Relaxed structures: Ba2Zr2O5

In Ba2Zr2O5, one Ba atom in 8 (8-fold site) was replaced by Ca or Sr. All runs used one cell of 36 atoms, in which the atoms and the lattice relaxed.

Ba2Zr2O5 (P4/mmm), relaxed in r2SCAN+SOC:
{"group": "P4/mmm", "cell": {"a": 4.203, "c": 8.313}, "sites": [["Ba", "1a", 0, 0, 0], ["Ba", "1b", 0, 0, 0.5], ["O", "1c", 0.5, 0.5, 0], ["O", "4i", 0, 0.5, 0.2549], ["Zr", "2h", 0.5, 0.5, 0.2523]]}

Ca substituting for Ba (8-fold site) in Ba2Zr2O5 (P4/mmm), 1 in 8, relaxed in r2SCAN:
{"group": "I4/mmm", "cell": {"a": 8.395, "c": 16.341}, "sites": [["Ba", "2b", 0, 0, 0.5], ["Ba", "4c", 0, 0.5, 0], ["Ba", "4d", 0, 0.5, 0.25], ["Ba", "4e", 0, 0, 0.249], ["Ca", "2a", 0, 0, 0], ["O", "8f", 0.25, 0.25, 0.25], ["O", "16n", 0, 0.2431, 0.117], ["O", "16n", 0, 0.2534, 0.3783], ["Zr", "16m", 0.2489, 0.2489, 0.1209]]}

Ca substituting for Ba (8-fold site) in Ba2Zr2O5 (P4/mmm), 1 in 8, relaxed in PBEsol:
{"group": "I4/mmm", "cell": {"a": 8.362, "c": 16.003}, "sites": [["Ba", "2b", 0, 0, 0.5], ["Ba", "4c", 0, 0.5, 0], ["Ba", "4d", 0, 0.5, 0.25], ["Ba", "4e", 0, 0, 0.2476], ["Ca", "2a", 0, 0, 0], ["O", "8f", 0.25, 0.25, 0.25], ["O", "16n", 0, 0.2417, 0.1142], ["O", "16n", 0, 0.2542, 0.3795], ["Zr", "16m", 0.2492, 0.2492, 0.1197]]}

Ca substituting for Ba (8-fold site) in Ba2Zr2O5 (P4/mmm), 1 in 8, relaxed in r2SCAN+SOC:
{"group": "I4/mmm", "cell": {"a": 8.395, "c": 16.348}, "sites": [["Ba", "2b", 0, 0, 0.5], ["Ba", "4c", 0, 0.5, 0], ["Ba", "4d", 0, 0.5, 0.25], ["Ba", "4e", 0, 0, 0.2491], ["Ca", "2a", 0, 0, 0], ["O", "8f", 0.25, 0.25, 0.25], ["O", "16n", 0, 0.2432, 0.1171], ["O", "16n", 0, 0.2534, 0.3783], ["Zr", "16m", 0.2489, 0.2489, 0.121]]}

Sr substituting for Ba (8-fold site) in Ba2Zr2O5 (P4/mmm), 1 in 8, relaxed in r2SCAN:
{"group": "I4/mmm", "cell": {"a": 8.402, "c": 16.451}, "sites": [["Ba", "2b", 0, 0, 0.5], ["Ba", "4c", 0, 0.5, 0], ["Ba", "4d", 0, 0.5, 0.25], ["Ba", "4e", 0, 0, 0.2493], ["O", "8f", 0.25, 0.25, 0.25], ["O", "16n", 0, 0.2456, 0.1189], ["O", "16n", 0, 0.2521, 0.378], ["Sr", "2a", 0, 0, 0], ["Zr", "16m", 0.2495, 0.2495, 0.122]]}

Sr substituting for Ba (8-fold site) in Ba2Zr2O5 (P4/mmm), 1 in 8, relaxed in PBEsol:
{"group": "I4/mmm", "cell": {"a": 8.364, "c": 16.168}, "sites": [["Ba", "2b", 0, 0, 0.5], ["Ba", "4c", 0, 0.5, 0], ["Ba", "4d", 0, 0.5, 0.25], ["Ba", "4e", 0, 0, 0.2488], ["O", "8f", 0.25, 0.25, 0.25], ["O", "16n", 0, 0.2451, 0.1174], ["O", "16n", 0, 0.2524, 0.379], ["Sr", "2a", 0, 0, 0], ["Zr", "16m", 0.2496, 0.2496, 0.1212]]}

Sr substituting for Ba (8-fold site) in Ba2Zr2O5 (P4/mmm), 1 in 8, relaxed in r2SCAN+SOC:
{"group": "I4/mmm", "cell": {"a": 8.402, "c": 16.458}, "sites": [["Ba", "2b", 0, 0, 0.5], ["Ba", "4c", 0, 0.5, 0], ["Ba", "4d", 0, 0.5, 0.25], ["Ba", "4e", 0, 0, 0.2493], ["O", "8f", 0.25, 0.25, 0.25], ["O", "16n", 0, 0.2456, 0.1191], ["O", "16n", 0, 0.2521, 0.3779], ["Sr", "2a", 0, 0, 0], ["Zr", "16m", 0.2495, 0.2495, 0.1221]]}
